Relaxed structures: Y3Ir

Films of Y3Ir with (100) faces were cut to different thicknesses. Each has the bulk's composition, and bare surfaces. The in-plane lattice was held at the bulk's, and all atoms relaxed.

Y3Ir (Pnma), relaxed in r2SCAN:
{"group": "Pnma", "cell": {"a": 7.244, "b": 9.291, "c": 6.458}, "sites": [["Ir", "4c", 0.115, 0.75, 0.461], ["Y", "4c", 0.0385, 0.25, 0.1309], ["Y", "8d", 0.1734, 0.0644, 0.6775]]}

Y3Ir (Pnma), relaxed in PBEsol:
{"group": "Pnma", "cell": {"a": 7.161, "b": 9.2, "c": 6.315}, "sites": [["Ir", "4c", 0.117, 0.75, 0.4541], ["Y", "4c", 0.0353, 0.25, 0.1318], ["Y", "8d", 0.1759, 0.063, 0.6734]]}

The (100) surface of Y3Ir (Pnma), 3.6 Å film, relaxed in r2SCAN:
8
Lattice="9.2901 0 0 0 6.4577 0 0 0 16.0747" pbc="T T F"
Y 6.968 5.38 6.288
Y 4.958 2.152 7.301
Y 8.977 2.152 7.301
Ir 2.323 3.665 7.807
Ir 6.968 0.437 8.268
Y 0.313 5.381 8.774
Y 4.332 5.381 8.774
Y 2.323 2.151 9.787

The (100) surface of Y3Ir (Pnma), 3.6 Å film, relaxed in PBEsol:
8
Lattice="9.1999 0 0 0 6.3146 0 0 0 16.0747" pbc="T T F"
Y 6.9 5.251 6.338
Y 4.902 2.1 7.294
Y 8.898 2.1 7.294
Ir 2.3 3.602 7.757
Ir 6.9 0.444 8.318
Y 0.302 5.258 8.781
Y 4.298 5.258 8.781
Y 2.3 2.094 9.737

The (100) surface of Y3Ir (Pnma), 7.2 Å film, relaxed in r2SCAN:
16
Lattice="9.2901 0 0 0 6.4577 0 0 0 19.655" pbc="T T F"
Y 6.968 5.39 6.627
Ir 2.323 3.424 7.447
Y 5.006 2.166 7.454
Y 8.929 2.166 7.454
Ir 6.968 0.462 8.732
Y 0.668 5.265 8.679
Y 3.977 5.265 8.679
Y 6.968 4.098 9.768
Y 2.323 2.36 9.887
Ir 2.323 5.996 10.923
Y 5.313 1.193 10.976
Y 8.622 1.193 10.976
Ir 6.968 3.034 12.208
Y 0.361 4.292 12.201
Y 4.284 4.292 12.201
Y 2.323 1.068 13.028

The (100) surface of Y3Ir (Pnma), 7.2 Å film, relaxed in PBEsol:
16
Lattice="9.1999 0 0 0 6.3146 0 0 0 19.655" pbc="T T F"
Y 6.9 5.266 6.656
Y 4.945 2.119 7.473
Y 8.854 2.119 7.473
Ir 2.3 3.349 7.463
Ir 6.9 0.488 8.749
Y 0.652 5.181 8.67
Y 3.948 5.181 8.67
Y 6.9 3.999 9.767
Y 2.3 2.315 9.888
Ir 2.3 5.826 10.906
Y 5.252 1.134 10.985
Y 8.548 1.134 10.985
Ir 6.9 2.966 12.192
Y 0.345 4.195 12.182
Y 4.254 4.195 12.182
Y 2.3 1.048 12.999

The (100) surface of Y3Ir (Pnma), 10.7 Å film, relaxed in r2SCAN:
24
Lattice="9.2901 0 0 0 6.4577 0 0 0 23.2352" pbc="T T F"
Y 6.968 5.358 6.642
Ir 2.323 3.519 7.307
Y 5.081 2.183 7.48
Y 8.854 2.183 7.48
Y 0.67 5.287 8.619
Y 3.975 5.287 8.619
Ir 6.968 0.409 8.776
Y 2.323 2.357 9.658
Y 6.968 4.134 9.948
Ir 2.323 6.173 10.761
Y 5.245 1.144 10.993
Y 8.691 1.144 10.993
Y 0.599 4.373 12.242
Y 4.046 4.373 12.242
Ir 6.968 2.944 12.475
Y 2.323 0.906 13.287
Y 6.968 5.586 13.577
Ir 2.323 3.638 14.459
Y 5.315 2.058 14.616
Y 8.62 2.058 14.616
Y 0.436 5.412 15.755
Y 4.209 5.412 15.755
Ir 6.968 0.29 15.928
Y 2.323 2.129 16.593

The (100) surface of Y3Ir (Pnma), 10.7 Å film, relaxed in PBEsol:
24
Lattice="9.1999 0 0 0 6.3146 0 0 0 23.2352" pbc="T T F"
Y 6.9 5.244 6.696
Ir 2.3 3.434 7.349
Y 5.017 2.139 7.528
Y 8.783 2.139 7.528
Y 0.651 5.197 8.629
Y 3.949 5.197 8.629
Ir 6.9 0.434 8.824
Y 2.3 2.313 9.703
Y 6.9 4.025 9.953
Ir 2.3 6.004 10.765
Y 5.176 1.093 11.023
Y 8.624 1.093 11.023
Y 0.576 4.25 12.212
Y 4.024 4.25 12.212
Ir 6.9 2.847 12.47
Y 2.3 0.868 13.282
Y 6.9 5.471 13.532
Ir 2.3 3.591 14.411
Y 5.251 2.04 14.606
Y 8.549 2.04 14.606
Y 0.417 5.297 15.707
Y 4.183 5.297 15.707
Ir 6.9 0.277 15.886
Y 2.3 2.086 16.539
